Relaxed structures: Co4PtAl5

Films of Co4PtAl5 with (110) faces were cut to different thicknesses. Each has the bulk's composition, and bare surfaces. Indices refer to the conventional cell of the ordered crystal (P4/mmm). The in-plane lattice was held at the bulk's, and all atoms relaxed.

The (110) surface of Co4PtAl5 (P4/mmm), 4.0 Å film, spin-polarized, relaxed in PBEsol:
20
Lattice="15.1056 0 0 0 3.9639 0 0 0 14.9819" pbc="T T F"
Al 1.555 0 6.358
Al 4.361 0 6.421
Al 10.745 0 6.421
Al 13.55 0 6.358
Pt 0 1.982 6.428
Al 7.553 0 6.483
Co 2.933 1.982 6.563
Co 12.172 1.982 6.563
Co 5.918 1.982 6.71
Co 9.188 1.982 6.71
Co 5.918 0 8.272
Co 9.188 0 8.272
Co 2.933 0 8.419
Co 12.172 0 8.419
Al 7.553 1.982 8.499
Pt 0 0 8.554
Al 1.555 1.982 8.624
Al 4.361 1.982 8.561
Al 10.745 1.982 8.561
Al 13.55 1.982 8.624

The (110) surface of Co4PtAl5 (P4/mmm), 4.0 Å film, spin-polarized, relaxed in r2SCAN (doubtful):
20
Lattice="15.1117 0 0 0 3.9678 0 0 0 14.9819" pbc="T T F"
Al 1.507 0 6.372
Al 4.431 0 6.441
Al 10.68 0 6.441
Al 13.605 0 6.372
Pt 0 1.984 6.371
Al 7.556 0 6.466
Co 2.956 1.984 6.558
Co 5.993 1.984 6.577
Co 9.119 1.984 6.577
Co 12.155 1.984 6.558
Co 2.956 0 8.424
Co 5.993 0 8.405
Co 9.119 0 8.405
Co 12.155 0 8.424
Al 4.431 1.984 8.541
Al 7.556 1.984 8.516
Al 10.68 1.984 8.541
Pt 0 0 8.611
Al 1.507 1.984 8.61
Al 13.605 1.984 8.61

The (110) surface of Co4PtAl5 (P4/mmm), 5.9 Å film, spin-polarized, relaxed in PBEsol:
30
Lattice="15.1056 0 0 0 3.9639 0 0 0 16.9638" pbc="T T F"
Al 1.656 0 6.329
Al 13.45 0 6.329
Pt 0 1.982 6.449
Al 4.579 0 6.462
Al 7.553 0 6.469
Al 10.527 0 6.462
Co 3.096 1.982 6.561
Co 6.06 1.982 6.595
Co 9.046 1.982 6.595
Co 12.009 1.982 6.561
Pt 0 0 8.482
Co 3.065 0 8.482
Co 6.061 0 8.482
Co 9.044 0 8.482
Co 12.04 0 8.482
Al 1.663 1.982 8.482
Al 4.566 1.982 8.482
Al 7.553 1.982 8.482
Al 10.539 1.982 8.482
Al 13.443 1.982 8.482
Co 3.096 1.982 10.403
Co 6.06 1.982 10.369
Co 9.046 1.982 10.369
Co 12.009 1.982 10.403
Al 4.579 0 10.501
Al 7.553 0 10.495
Al 10.527 0 10.501
Pt 0 1.982 10.515
Al 1.656 0 10.635
Al 13.45 0 10.635

The (110) surface of Co4PtAl5 (P4/mmm), 5.9 Å film, spin-polarized, relaxed in r2SCAN (doubtful):
30
Lattice="15.1117 0 0 0 3.9678 0 0 0 16.9638" pbc="T T F"
Al 1.622 0 6.343
Al 13.489 0 6.343
Pt 0 1.984 6.427
Al 4.552 0 6.513
Al 7.556 0 6.529
Al 10.559 0 6.513
Co 3.083 1.984 6.499
Co 6.053 1.984 6.52
Co 9.058 1.984 6.52
Co 12.028 1.984 6.499
Pt 0 0 8.482
Co 3.041 0 8.482
Co 6.055 0 8.482
Co 9.057 0 8.482
Co 12.071 0 8.482
Al 1.669 1.984 8.482
Al 4.562 1.984 8.482
Al 7.556 1.984 8.482
Al 10.549 1.984 8.482
Al 13.443 1.984 8.482
Al 7.556 0 10.435
Co 6.053 1.984 10.443
Co 9.058 1.984 10.443
Al 4.552 0 10.451
Al 10.559 0 10.451
Pt 0 1.984 10.537
Co 3.083 1.984 10.465
Co 12.028 1.984 10.465
Al 1.622 0 10.621
Al 13.489 0 10.621

The (110) surface of Co4PtAl5 (P4/mmm), 7.9 Å film, spin-polarized, relaxed in PBEsol:
40
Lattice="15.1056 0 0 0 3.9639 0 0 0 18.9458" pbc="T T F"
Al 1.678 0 6.306
Al 13.428 0 6.306
Al 4.612 0 6.435
Al 10.494 0 6.435
Al 7.553 0 6.454
Pt 0 1.982 6.46
Co 3.148 1.982 6.537
Co 11.957 1.982 6.537
Co 6.08 1.982 6.589
Co 9.026 1.982 6.589
Al 1.714 1.982 8.424
Al 13.392 1.982 8.424
Pt 0 0 8.497
Co 3.123 0 8.495
Co 6.078 0 8.508
Co 9.027 0 8.508
Co 11.983 0 8.495
Al 4.599 1.982 8.477
Al 7.553 1.982 8.484
Al 10.507 1.982 8.477
Pt 0 1.982 10.448
Co 6.078 1.982 10.438
Co 9.027 1.982 10.438
Al 1.714 0 10.522
Al 4.599 0 10.469
Al 7.553 0 10.462
Al 10.507 0 10.469
Al 13.392 0 10.522
Co 3.123 1.982 10.451
Co 11.983 1.982 10.451
Co 3.148 0 12.409
Co 6.08 0 12.357
Co 9.026 0 12.357
Co 11.957 0 12.409
Pt 0 0 12.486
Al 4.612 1.982 12.51
Al 7.553 1.982 12.492
Al 10.494 1.982 12.51
Al 1.678 1.982 12.64
Al 13.428 1.982 12.64

The (110) surface of Co4PtAl5 (P4/mmm), 7.9 Å film, spin-polarized, relaxed in r2SCAN (doubtful):
40
Lattice="15.1117 0 0 0 3.9678 0 0 0 18.9458" pbc="T T F"
Al 1.639 0 6.311
Al 13.472 0 6.311
Pt 0 1.984 6.416
Al 4.579 0 6.487
Al 7.556 0 6.506
Al 10.533 0 6.487
Co 3.111 1.984 6.459
Co 6.067 1.984 6.544
Co 9.045 1.984 6.544
Co 12.001 1.984 6.459
Al 1.696 1.984 8.398
Al 13.415 1.984 8.398
Pt 0 0 8.492
Co 3.065 0 8.487
Co 6.054 0 8.509
Co 9.058 0 8.509
Co 12.047 0 8.487
Al 4.55 1.984 8.47
Al 7.556 1.984 8.485
Al 10.562 1.984 8.47
Co 6.054 1.984 10.437
Co 9.058 1.984 10.437
Al 1.696 0 10.548
Al 4.55 0 10.476
Al 7.556 0 10.46
Al 10.562 0 10.476
Al 13.415 0 10.548
Pt 0 1.984 10.454
Co 3.065 1.984 10.458
Co 12.047 1.984 10.458
Co 6.067 0 12.402
Co 9.045 0 12.402
Al 7.556 1.984 12.44
Pt 0 0 12.53
Co 3.111 0 12.486
Co 12.001 0 12.486
Al 4.579 1.984 12.459
Al 10.533 1.984 12.459
Al 1.639 1.984 12.635
Al 13.472 1.984 12.635
